Crystal record: NiCu3Al2 (P3m1)

The starting structure is that of Cu (P6_3/mmc), with 1/3 of the Cu replaced by Al and 1/6 of the Cu replaced by Ni in one ordered arrangement.

Method
Structure relaxed by r2SCAN in our DFT code. Relaxed separately: PBEsol (our DFT code), the machine-learned potential MACE-MPA-0 and the hybrid HSE06 (our DFT code).

Computing times, on virtual CPUs of a shared AMD EPYC server
Method | k-points | One run
r2SCAN (our DFT code) | 14×14×2 | 1.9 min on 1 CPU
r2SCAN (VASP) | 14×14×2 | not given
PBEsol (our DFT code) | 14×14×2 | 76 s on 1 CPU
r2SCAN+rVV10 (VASP) | 14×14×2 | not given
MGGAC (VASP) | 14×14×2 | not given
HSE06 (our DFT code) | 13×13×2 | 3 min on 12 CPUs
MACE-MPA-0 | n/a | under 1 s on 1 CPU
PBEsol+DMFT (w2dynamics) | 14×14×2 | not given
One run is the wall time to compute the 12-atom cell from scratch, at fixed geometry with those k-points, plus any analysis of its bands, orbitals and charges, which differs between methods. DMFT's k-points and times are for primitive cells, which can have fewer atoms, and one run covers its bands and all the iterations of its loop.

The properties listed below are for a state with no moment on Ni. HSE06 tends to make a metal's bands too wide and its moments too large, so a GGA is often nearer to measurement. The density of states is a broadened average over interpolated bands, and can be 20% or more from the value at the Fermi level itself.

Structure
The crystal is trigonal (P3m1). Its primitive cell in POSCAR format:
NiCu3Al2
1.0
2.6616 0 0
-1.3308 2.305 0
0 0 24.3768
Al Ni Cu
4 2 6
Direct
0.6667 0.3333 0.2439
0 0 0.4942
0.6667 0.3333 0.5904
0 0 0.8421
0.3333 0.6667 0.0798
0.6667 0.3333 0.9193
0 0 0.0002
0 0 0.1604
0 0 0.3275
0.3333 0.6667 0.4106
0 0 0.6743
0.3333 0.6667 0.7574

Properties
Property | r2SCAN | PBEsol | MACE-MPA-0 | HSE06
Formation energy (eV/atom) | −0.036 | −0.040 | −0.051 | −0.024
Bulk modulus (GPa) | n/a | 139 | 120 | n/a
Density of states within 0.4 eV of E_F (states/eV per atom) | 0.50 | 0.53 | n/a | 0.33
Shear modulus (GPa) | n/a | 42 | 43 | n/a

Stability
At 0 K, PBEsol finds no imaginary vibration at the zone centre.